Mg2HfTiO6 (P4mm)

This crystal was derived from Ba2HfTiO6 (Pm; itself made from BaTiO3 by substitution) by replacing Ba by Mg.

The geometry is from PBEsol (VASP, 520 eV cutoff) under symmetry constraints. Single-point runs followed with the hybrid PBE0 (VASP). Values from the machine-learned potential MACE-MPA-0 follow a separate relaxation.

Computing times, on virtual CPUs of a shared server
Method | k-points | One run
PBEsol (VASP) | 7×5×5 | 2.5 min on 1 CPU
r2SCAN (VASP) | 7×5×5 | 5.6 min on 2 CPUs
PBE0 (VASP) | 4×3×3 | 8.1 min on 6 CPUs
MACE-MPA-0 | n/a | under 1 s on 1 CPU
One run is the wall time to compute the 10-atom cell from scratch, at fixed geometry with those k-points, plus any analysis of its bands, orbitals and charges, which differs between methods.

An atom moved by 0.9 Å as the cell relaxed, so its bonds may not be those that it was built with. A machine-learned potential finds that this structure, once disturbed, distorts and gains at least 162 meV per atom. A static permittivity above about 25 can be sensitive to the pseudopotentials for Hf and Ti. Programs then differ by 10 to 40%, and two that agree can share an error.

The crystal is tetragonal (P4mm). Its primitive cell in extended XYZ format, in Å:
10
Lattice="4.4305 0 0.0091 0 5.3798 0 -0.011 0 5.3798" pbc="T T T"
O 0.365 0 2.66
O 2.656 4.069 3.975
O 2.656 1.311 3.975
O 0.157 2.69 5.349
O 2.661 1.311 1.353
O 2.661 4.069 1.353
Ti 2.084 0 2.663
Mg 3.511 0 5.356
Mg 3.517 2.69 2.666
Hf 2.071 2.69 5.353

Band gap (eV): PBEsol gives 2.67, PBE0 gives 4.87
Formation energy (eV/atom): PBEsol gives −2.899, MACE-MPA-0 gives −2.966
Volume per atom (Å³): PBEsol gives 12.82, MACE-MPA-0 gives 14.12
Mean static permittivity: PBEsol gives 26.2
Long-wavelength refractive index: PBEsol gives 2.00

In PBEsol the gap is indirect; the valence edge is mainly O p; the conduction edge is mainly Mg s and O s. Local-orbital PBE in the program CP2K has no result, as it failed a test of convergence.

At 0 K, PBEsol finds no imaginary vibration at the zone centre, though MACE-MPA-0 finds it unstable against strain.